Ga5BiAl2O12 (R3)

Ga5BiAl2O12 was derived from In3AlO6 (R3; itself made from In2O3 by substitution) by replacing In by Bi, then replacing 83.3% of the Bi by Ga in an ordered pattern. Its cell repeats the parent's along one axis only, so it is a superlattice, whose gap and energy can be far from those of a well-mixed alloy.

How was it computed?
Structure relaxed by PBEsol in the program Quantum ESPRESSO. Also run on that structure: the hybrid PBE0@PBE (GPAW). Relaxed separately: the machine-learned potential SevenNet-l3i5.

Computing times, on virtual CPUs of a shared server
Method | k-points | One run
PBEsol (Quantum ESPRESSO) | 3×3×3 | 4.1 min on 2 CPUs
r2SCAN (VASP) | 3×3×3 | not given
PBE0@PBE (GPAW) | 2×2×2 | not given
SevenNet-l3i5 | n/a | 2.5 s on 1 CPU
One run is the wall time to compute the 20-atom cell from scratch, at fixed geometry with those k-points, plus any analysis of its bands, orbitals and charges, which differs between methods.

The PBE0@PBE k-mesh misses a band edge, which was reached by a step of 0.18 eV along the PBEsol bands. Spin-orbit coupling is left out of the properties listed below, though the crystal holds Bi.

Where are the atoms?
Trigonal, R3 (No. 146, hexagonal axes), with a = 5.071 Å, c = 27.195 Å
O 9b (0.0073, 0.3223, 0.1202), 9b (0.0154, 0.3555, 0.2928), 9b (0.0342, 0.6652, 0.0419), 9b (0.5904, 0.0279, 0.2103)
Al 3a (0, 0, 0.9253), 3a (0, 0, 0.4232)
Ga 3a (0, 0, 0.6801), 3a (0, 0, 0.5781), 3a (0, 0, 0.0717), 3a (0, 0, 0.8173), 3a (0, 0, 0.3221)
Bi 3a (0, 0, 0.1864)

What does the calculation predict?
Band gap (eV): PBEsol gives 2.17, PBE0@PBE gives 4.09
Formation energy (eV/atom): PBEsol gives −2.054, SevenNet-l3i5 gives −1.963
Volume per atom (Å³): PBEsol gives 10.09, SevenNet-l3i5 gives 10.45
Bulk modulus (GPa): SevenNet-l3i5 gives 167

In PBEsol the gap is indirect; the valence edge is mainly O p; the conduction edge is mainly Ga s and O s.

What is known of its stability?
At 0 K, SevenNet-l3i5 finds no imaginary vibration in a supercell of 80 atoms.